Computed properties of AgPbSeI (R3m)

This crystal was modelled from NaPbSeI (R3m) by replacing Na by Ag.

Method
r2SCAN: meta-GGA DFT (VASP), gave the structure
HSE06: hybrid DFT (VASP), at the r2SCAN geometry
PBEsol: plane-wave DFT (VASP), relaxed for itself
r2SCAN+SOC: meta-GGA DFT (VASP), at the r2SCAN geometry

Computing times, on virtual CPUs of a shared Intel Xeon server
Method | k-points | One run
r2SCAN (VASP) | 7×7×7 | 1.9 min on 1 CPU
PBEsol (VASP) | 7×7×7 | 50 s on 1 CPU
r2SCAN+SOC (VASP) | 7×7×7 | 20 min on 1 CPU
HSE06 (VASP) | 4×4×4 | 3.8 min on 4 CPUs
PBE0 (VASP) | 4×4×4 | 3.5 min on 4 CPUs
One run is the wall time to compute the 4-atom cell from scratch, at fixed geometry with those k-points, plus any analysis of its bands, orbitals and charges, which differs between methods.

The formation energy's elemental references include the I2 molecule.

Structure
The crystal is trigonal (R3m). Its primitive cell in extended XYZ format, in Å:
4
Lattice="2.1756 3.7683 0 -2.1756 3.7683 0 0 -2.5122 7.1769" pbc="T T T"
Ag 0 5.024 7.083
Se 0 0 5.69
I 0 5.024 1.767
Pb 0 2.512 4.114

Ag has 3 I at 3.13 and 3 Se at 2.87 Å; Pb has 3 I at 3.44 and 3 Se at 2.97 Å.

Properties
Property | Method and value
Band gap (eV) | r2SCAN gives 1.54, HSE06 gives 1.87, PBEsol gives 1.00, r2SCAN+SOC gives 1.25
Formation energy (eV/atom) | r2SCAN gives −0.517, PBEsol gives −0.408
Volume per atom (Å³) | r2SCAN gives 29.42, PBEsol gives 27.81
Mean static permittivity | PBEsol gives 37.3
Bulk modulus (GPa) | PBEsol gives 47
Harmonic-mean electron mass (m_e) | PBEsol gives 0.289
Long-wavelength refractive index | PBEsol gives 3.67

In r2SCAN the gap is indirect; the valence edge is mainly Se p and Ag d; the conduction edge is mainly Pb p and Ag s. PBE0 typically makes a semiconductor's gap 0.5 eV too wide. The hybrid PBE0 in the program VASP disagrees on the band gap, giving 2.44 eV. rMS-RPBEl in the program VASP has no result, as its relaxation didn't settle in 14 steps.

Stability
At 0 K, r2SCAN finds no imaginary vibration at the zone centre.